Relaxed structures: Ba2LaSbO6

Biaxial strain was applied to Ba2LaSbO6 in the (0001) plane. Positive strain is tensile. Indices refer to the conventional cell of the ordered crystal (R-3). The atoms and the rest of the lattice relaxed, so that the only stress is the imposed one.

Ba2LaSbO6 (R-3), relaxed in PBE (our DFT code):
{"group": "R-3", "cell": {"a": 6.185, "c": 14.954}, "sites": [["Ba", "6c", 0, 0, 0.2523], ["La", "3a", 0, 0, 0], ["O", "18f", 0.0296, 0.4618, 0.2447], ["Sb", "3b", 0, 0, 0.5]]}

Ba2LaSbO6 (R-3), -2% biaxial strain in the (0001) plane, relaxed in PBE (our DFT code):
{"group": "R-3", "cell": {"a": 6.061, "c": 15.312}, "sites": [["Ba", "6c", 0, 0, 0.2474], ["La", "3a", 0, 0, 0], ["O", "18f", 0.0248, 0.463, 0.2427], ["Sb", "3b", 0, 0, 0.5]]}

Ba2LaSbO6 (R-3), -2% biaxial strain in the (0001) plane, relaxed in LDA (VASP):
{"group": "R-3", "cell": {"a": 5.952, "c": 14.95}, "sites": [["Ba", "6c", 0, 0, 0.2487], ["La", "3a", 0, 0, 0], ["O", "18f", 0.0252, 0.5653, 0.2433], ["Sb", "3b", 0, 0, 0.5]]}

Ba2LaSbO6 (R-3), -2% biaxial strain in the (0001) plane, relaxed in r2SCAN (our DFT code):
{"group": "R-3", "cell": {"a": 6.017, "c": 15.21}, "sites": [["Ba", "6c", 0, 0, 0.2476], ["La", "3a", 0, 0, 0], ["O", "18f", 0.0263, 0.4685, 0.2422], ["Sb", "3b", 0, 0, 0.5]]}

Ba2LaSbO6 (R-3), -1% biaxial strain in the (0001) plane, relaxed in PBE (our DFT code):
{"group": "R-3", "cell": {"a": 6.123, "c": 15.114}, "sites": [["Ba", "6c", 0, 0, 0.2503], ["La", "3a", 0, 0, 0], ["O", "18f", 0.0275, 0.4619, 0.2438], ["Sb", "3b", 0, 0, 0.5]]}

Ba2LaSbO6 (R-3), -1% biaxial strain in the (0001) plane, relaxed in LDA (VASP):
{"group": "R-3", "cell": {"a": 6.013, "c": 14.75}, "sites": [["Ba", "6c", 0, 0, 0.2509], ["La", "3a", 0, 0, 0], ["O", "18f", 0.0278, 0.569, 0.2444], ["Sb", "3b", 0, 0, 0.5]]}

Ba2LaSbO6 (R-3), -1% biaxial strain in the (0001) plane, relaxed in r2SCAN (our DFT code):
{"group": "R-3", "cell": {"a": 6.079, "c": 15.015}, "sites": [["Ba", "6c", 0, 0, 0.25], ["La", "3a", 0, 0, 0], ["O", "18f", 0.0289, 0.5616, 0.2432], ["Sb", "3b", 0, 0, 0.5]]}

Ba2LaSbO6 (R-3), +1% biaxial strain in the (0001) plane, relaxed in PBE (our DFT code):
{"group": "R-3", "cell": {"a": 6.247, "c": 14.815}, "sites": [["Ba", "6c", 0, 0, 0.2539], ["La", "3a", 0, 0, 0], ["O", "18f", 0.0315, 0.4622, 0.2455], ["Sb", "3b", 0, 0, 0.5]]}

Ba2LaSbO6 (R-3), +1% biaxial strain in the (0001) plane, relaxed in LDA (VASP):
{"group": "R-3", "cell": {"a": 6.135, "c": 14.433}, "sites": [["Ba", "6c", 0, 0, 0.2537], ["La", "3a", 0, 0, 0], ["O", "18f", 0.0318, 0.4583, 0.2461], ["Sb", "3b", 0, 0, 0.5]]}

Ba2LaSbO6 (R-3), +1% biaxial strain in the (0001) plane, relaxed in r2SCAN (our DFT code):
{"group": "R-3", "cell": {"a": 6.201, "c": 14.71}, "sites": [["Ba", "6c", 0, 0, 0.2532], ["La", "3a", 0, 0, 0], ["O", "18f", 0.0328, 0.467, 0.2449], ["Sb", "3b", 0, 0, 0.5]]}

Ba2LaSbO6 (R-3), +2% biaxial strain in the (0001) plane, relaxed in PBE (our DFT code):
{"group": "R-3", "cell": {"a": 6.309, "c": 14.694}, "sites": [["Ba", "6c", 0, 0, 0.2553], ["La", "3a", 0, 0, 0], ["O", "18f", 0.033, 0.4632, 0.2462], ["Sb", "3b", 0, 0, 0.5]]}

Ba2LaSbO6 (R-3), +2% biaxial strain in the (0001) plane, relaxed in LDA (VASP):
{"group": "R-3", "cell": {"a": 6.195, "c": 14.302}, "sites": [["Ba", "6c", 0, 0, 0.2546], ["La", "3a", 0, 0, 0], ["O", "18f", 0.0333, 0.4589, 0.2467], ["Sb", "3b", 0, 0, 0.5]]}

Ba2LaSbO6 (R-3), +2% biaxial strain in the (0001) plane, relaxed in r2SCAN (our DFT code):
{"group": "R-3", "cell": {"a": 6.263, "c": 14.585}, "sites": [["Ba", "6c", 0, 0, 0.2543], ["La", "3a", 0, 0, 0], ["O", "18f", 0.0344, 0.4678, 0.2455], ["Sb", "3b", 0, 0, 0.5]]}

Ba2LaSbO6 (R-3), +2% biaxial strain in the (0001) plane, other dimensions held, relaxed in PBE (our DFT code):
{"group": "R-3", "cell": {"a": 6.309, "c": 14.954}, "sites": [["Ba", "6c", 0, 0, 0.2549], ["La", "3a", 0, 0, 0], ["O", "18f", 0.0322, 0.4649, 0.2456], ["Sb", "3b", 0, 0, 0.5]]}

Ba2LaSbO6 (R-3), +2% biaxial strain in the (0001) plane, other dimensions held, relaxed in LDA (VASP):
{"group": "R-3", "cell": {"a": 6.195, "c": 14.581}, "sites": [["Ba", "6c", 0, 0, 0.2547], ["La", "3a", 0, 0, 0], ["O", "18f", 0.0324, 0.4614, 0.2461], ["Sb", "3b", 0, 0, 0.5]]}

Ba2LaSbO6 (R-3), +2% biaxial strain in the (0001) plane, other dimensions held, relaxed in r2SCAN (our DFT code):
{"group": "R-3", "cell": {"a": 6.263, "c": 14.852}, "sites": [["Ba", "6c", 0, 0, 0.254], ["La", "3a", 0, 0, 0], ["O", "18f", 0.0335, 0.4701, 0.2448], ["Sb", "3b", 0, 0, 0.5]]}
